Relaxed structures: PdSi

A uniaxial stress strained PdSi along [001]. Positive strain is tensile. The atoms and the rest of the lattice relaxed, so that the only stress is the imposed one.

PdSi (Pnma), relaxed in MS0 (VASP):
{"group": "Pnma", "cell": {"a": 5.539, "b": 3.478, "c": 6.037}, "sites": [["Pd", "4c", 0.0048, 0.25, 0.8089], ["Si", "4c", 0.1786, 0.25, 0.423]]}

PdSi (Pnma), -1.2% uniaxial strain along [001], relaxed in r2SCAN (our DFT code):
{"group": "Pnma", "cell": {"a": 5.573, "b": 3.487, "c": 6.065}, "sites": [["Pd", "4c", 0.0031, 0.25, 0.8092], ["Si", "4c", 0.1756, 0.25, 0.4255]]}

PdSi (Pnma), -1.2% uniaxial strain along [001], relaxed in PBEsol (our DFT code):
{"group": "Pnma", "cell": {"a": 5.543, "b": 3.482, "c": 6.013}, "sites": [["Pd", "4c", 0.0055, 0.25, 0.8106], ["Si", "4c", 0.1762, 0.25, 0.4232]]}

PdSi (Pnma), -1.2% uniaxial strain along [001], relaxed in MS0 (VASP):
{"group": "Pnma", "cell": {"a": 5.538, "b": 3.513, "c": 5.964}, "sites": [["Pd", "4c", 0.0051, 0.25, 0.8092], ["Si", "4c", 0.1785, 0.25, 0.4204]]}

PdSi (Pnma), -1.2% uniaxial strain along [001], relaxed in HSE06 (our DFT code):
{"group": "Pnma", "cell": {"a": 5.638, "b": 3.413, "c": 6.063}, "sites": [["Pd", "4c", 0.0029, 0.25, 0.8091], ["Si", "4c", 0.1775, 0.25, 0.4272]]}

PdSi (Pnma), -2.4% uniaxial strain along [001], relaxed in r2SCAN (our DFT code):
{"group": "Pnma", "cell": {"a": 5.572, "b": 3.522, "c": 5.991}, "sites": [["Pd", "4c", 0.0032, 0.25, 0.8094], ["Si", "4c", 0.1756, 0.25, 0.4229]]}

PdSi (Pnma), -2.4% uniaxial strain along [001], relaxed in PBEsol (our DFT code):
{"group": "Pnma", "cell": {"a": 5.539, "b": 3.52, "c": 5.94}, "sites": [["Pd", "4c", 0.0057, 0.25, 0.8108], ["Si", "4c", 0.1763, 0.25, 0.4204]]}

PdSi (Pnma), -2.4% uniaxial strain along [001], relaxed in MS0 (VASP):
{"group": "Pnma", "cell": {"a": 5.535, "b": 3.548, "c": 5.892}, "sites": [["Pd", "4c", 0.0053, 0.25, 0.8096], ["Si", "4c", 0.1784, 0.25, 0.4176]]}

PdSi (Pnma), -2.4% uniaxial strain along [001], relaxed in HSE06 (our DFT code):
{"group": "Pnma", "cell": {"a": 5.641, "b": 3.444, "c": 5.989}, "sites": [["Pd", "4c", 0.0031, 0.25, 0.8094], ["Si", "4c", 0.1773, 0.25, 0.425]]}

PdSi (Pnma), -3.6% uniaxial strain along [001], relaxed in r2SCAN (our DFT code):
{"group": "Pnma", "cell": {"a": 5.571, "b": 3.559, "c": 5.918}, "sites": [["Pd", "4c", 0.0032, 0.25, 0.8097], ["Si", "4c", 0.1756, 0.25, 0.4201]]}

PdSi (Pnma), -3.6% uniaxial strain along [001], relaxed in PBEsol (our DFT code):
{"group": "Pnma", "cell": {"a": 5.536, "b": 3.557, "c": 5.867}, "sites": [["Pd", "4c", 0.0059, 0.25, 0.8111], ["Si", "4c", 0.1762, 0.25, 0.4175]]}

PdSi (Pnma), -3.6% uniaxial strain along [001], relaxed in MS0 (VASP):
{"group": "Pnma", "cell": {"a": 5.538, "b": 3.579, "c": 5.819}, "sites": [["Pd", "4c", 0.0054, 0.25, 0.8102], ["Si", "4c", 0.178, 0.25, 0.4149]]}

PdSi (Pnma), -3.6% uniaxial strain along [001], relaxed in HSE06 (our DFT code):
{"group": "Pnma", "cell": {"a": 5.609, "b": 3.499, "c": 5.915}, "sites": [["Pd", "4c", 0.0036, 0.25, 0.8098], ["Si", "4c", 0.177, 0.25, 0.4215]]}

PdSi (Pnma), -3.6% uniaxial strain along [001], other dimensions held, relaxed in r2SCAN (our DFT code):
{"group": "Pnma", "cell": {"a": 5.568, "b": 3.455, "c": 5.918}, "sites": [["Pd", "4c", 0.0051, 0.25, 0.8106], ["Si", "4c", 0.1744, 0.25, 0.424]]}

PdSi (Pnma), -3.6% uniaxial strain along [001], other dimensions held, relaxed in PBEsol (our DFT code):
{"group": "Pnma", "cell": {"a": 5.543, "b": 3.446, "c": 5.867}, "sites": [["Pd", "4c", 0.0074, 0.25, 0.8118], ["Si", "4c", 0.1751, 0.25, 0.4219]]}

PdSi (Pnma), -3.6% uniaxial strain along [001], other dimensions held, relaxed in MS0 (VASP):
{"group": "Pnma", "cell": {"a": 5.539, "b": 3.478, "c": 5.819}, "sites": [["Pd", "4c", 0.0071, 0.25, 0.8108], ["Si", "4c", 0.1773, 0.25, 0.4189]]}

PdSi (Pnma), -3.6% uniaxial strain along [001], other dimensions held, relaxed in HSE06 (our DFT code):
{"group": "Pnma", "cell": {"a": 5.645, "b": 3.375, "c": 5.915}, "sites": [["Pd", "4c", 0.0049, 0.25, 0.81], ["Si", "4c", 0.1767, 0.25, 0.4263]]}
